Relaxed structures: SiGe

A uniaxial stress strained SiGe along [100]. Positive strain is tensile. Indices refer to the conventional cell of the ordered crystal (P21). On the tetragonal axes of the simpler crystal in which Ge and Si aren't told apart, [100] is of the type <100>. The atoms and the rest of the lattice relaxed, so that the only stress is the imposed one.

SiGe (P21), -1% uniaxial strain along [100], relaxed in r2SCAN:
{"group": "P2_1", "cell": {"a": 5.748, "b": 6.952, "c": 5.824, "beta": 90.07}, "sites": [["Ge", "2a", 0.0808, 0.5039, 0.9231], ["Ge", "2a", 0.3782, 0.2577, 0.8347], ["Ge", "2a", 0.4212, 0.2523, 0.4125], ["Si", "2a", 0.1207, 0.4884, 0.3387], ["Si", "2a", 0.1608, 0.7367, 0.623], ["Si", "2a", 0.3339, 0.011, 0.1268]]}

SiGe (P21), -1% uniaxial strain along [100], relaxed in PBEsol:
{"group": "P2_1", "cell": {"a": 5.722, "b": 6.841, "c": 5.794, "beta": 90.06}, "sites": [["Ge", "2a", 0.0857, 0.5046, 0.9192], ["Ge", "2a", 0.3752, 0.246, 0.8324], ["Ge", "2a", 0.4173, 0.253, 0.4079], ["Si", "2a", 0.1222, 0.4993, 0.3367], ["Si", "2a", 0.1628, 0.7476, 0.6242], ["Si", "2a", 0.3311, 0.9996, 0.1306]]}

SiGe (P21), -2% uniaxial strain along [100], relaxed in r2SCAN:
{"group": "P2_1", "cell": {"a": 5.69, "b": 6.973, "c": 5.828, "beta": 90.05}, "sites": [["Ge", "2a", 0.0819, 0.504, 0.9242], ["Ge", "2a", 0.3788, 0.2571, 0.8352], ["Ge", "2a", 0.4203, 0.2522, 0.4135], ["Si", "2a", 0.1201, 0.4889, 0.3393], ["Si", "2a", 0.1603, 0.736, 0.6238], ["Si", "2a", 0.3344, 0.0117, 0.1277]]}

SiGe (P21), -2% uniaxial strain along [100], relaxed in PBEsol:
{"group": "P2_1", "cell": {"a": 5.664, "b": 6.864, "c": 5.798, "beta": 90.05}, "sites": [["Ge", "2a", 0.0872, 0.5047, 0.9206], ["Ge", "2a", 0.3759, 0.2453, 0.8333], ["Ge", "2a", 0.416, 0.253, 0.4092], ["Si", "2a", 0.1215, 0.5, 0.3376], ["Si", "2a", 0.1623, 0.7468, 0.6254], ["Si", "2a", 0.3315, 0.0003, 0.1319]]}

SiGe (P21), -3% uniaxial strain along [100], relaxed in r2SCAN:
{"group": "P2_1", "cell": {"a": 5.632, "b": 6.996, "c": 5.832, "beta": 90.05}, "sites": [["Ge", "2a", 0.0831, 0.5042, 0.9256], ["Ge", "2a", 0.3794, 0.2568, 0.8362], ["Ge", "2a", 0.4193, 0.252, 0.4148], ["Si", "2a", 0.1196, 0.4892, 0.3402], ["Si", "2a", 0.1597, 0.7352, 0.6247], ["Si", "2a", 0.3348, 0.0125, 0.1286]]}

SiGe (P21), -3% uniaxial strain along [100], relaxed in PBEsol:
{"group": "P2_1", "cell": {"a": 5.606, "b": 6.887, "c": 5.803, "beta": 90.02}, "sites": [["Ge", "2a", 0.0889, 0.5048, 0.9223], ["Ge", "2a", 0.3767, 0.2447, 0.8345], ["Ge", "2a", 0.4145, 0.2529, 0.4108], ["Si", "2a", 0.1206, 0.5005, 0.3388], ["Si", "2a", 0.1619, 0.746, 0.6267], ["Si", "2a", 0.3317, 0.0011, 0.1333]]}

SiGe (P21), -3% uniaxial strain along [100], other dimensions held, relaxed in r2SCAN:
{"group": "P2_1", "cell": {"a": 5.632, "b": 6.932, "c": 5.821, "beta": 90.08}, "sites": [["Ge", "2a", 0.084, 0.5043, 0.9245], ["Ge", "2a", 0.3791, 0.2546, 0.8351], ["Ge", "2a", 0.4185, 0.252, 0.4138], ["Si", "2a", 0.1198, 0.4914, 0.3391], ["Si", "2a", 0.1608, 0.7376, 0.6247], ["Si", "2a", 0.3337, 0.0102, 0.1286]]}

SiGe (P21), -3% uniaxial strain along [100], other dimensions held, relaxed in PBEsol:
{"group": "P2_1", "cell": {"a": 5.606, "b": 6.818, "c": 5.79, "beta": 90.07}, "sites": [["Ge", "2a", 0.0901, 0.5049, 0.9208], ["Ge", "2a", 0.3762, 0.2417, 0.8333], ["Ge", "2a", 0.4134, 0.2529, 0.4096], ["Si", "2a", 0.1209, 0.5034, 0.3373], ["Si", "2a", 0.1634, 0.7491, 0.6266], ["Si", "2a", 0.3302, 0.998, 0.1337]]}
